Computed properties of BeHgZn3Se5 (C2)

BeHgZn3Se5 was modelled from BeHgZn3Te5 (Imm2; itself made from ZnTe by substitution) by replacing Te by Se, then rearranging the Zn and Hg atoms into a pattern of space group C2.

VASP relaxed the cell in HSE06, with PBE PAW potentials (Be, Zn, Se, Hg), a 450 eV cutoff, Gaussian smearing of 0.02 eV, 25% exact exchange screened at 0.2 1/Å, and energies, forces and stresses corrected to twice the k-points along each axis by r2SCAN's change. A copy was also relaxed with r2SCAN (VASP).

Computing times, on virtual CPUs of a shared Intel Xeon server
Method | k-points | One run
HSE06 (VASP) | 2×2×2 | 9.9 min on 16 CPUs
r2SCAN (VASP) | 4×4×4 | 4.8 min on 16 CPUs
HSE12 (VASP) | 2×2×2 | 7.9 min on 16 CPUs
One run is the wall time to compute the 20-atom cell from scratch, at fixed geometry with those k-points, plus any analysis of its bands, orbitals and charges, which differs between methods. Semilocal runs correct the energies, forces and stresses of HSE06 (VASP) for a coarse k-mesh, and a single run's time leaves them out.

Spin-orbit coupling is left out of the properties listed below, though the crystal holds Hg. The HSE06 k-mesh is coarse, which can put its gap about 0.1 eV off.

data_BeHgZn3Se5
_symmetry_space_group_name_H-M 'C2'
_symmetry_Int_Tables_number 5
_cell_length_a 5.651
_cell_length_b 28.72
_cell_length_c 5.649
_cell_angle_alpha 90
_cell_angle_beta 90
_cell_angle_gamma 90
loop_
_atom_site_label
_atom_site_fract_x
_atom_site_fract_y
_atom_site_fract_z
Be1 0 0.4985 0
Be2 0 0.9982 0.5
Zn1 0 0.0923 0
Hg1 0 0.5951 0.5
Hg2 0 0.3015 0
Zn2 0 0.8036 0.5
Zn3 0 0.4067 0.5
Zn4 0 0.9078 0
Se1 0.267 0.6484 0.2327
Se2 0.2664 0.2478 0.2667
Se3 0.2373 0.8575 0.2609
Se4 0.2463 0.4578 0.2507
Se5 0.2395 0.0385 0.2403
Zn5 0 0.198 0.5
Zn6 0 0.6982 0

Property | HSE06 | r2SCAN
Band gap (eV) | 1.98 | 1.46
Formation energy (eV/atom) | −0.736 | −0.709
Volume per atom (Å³) | 22.92 | 22.77

In HSE06 the gap is direct in this ordered cell; the valence edge is mainly Se p; the conduction edge is mainly Se s and Zn s.

At 0 K, the machine-learned potential PET-OMat-S finds no imaginary vibration in a supercell of 80 atoms.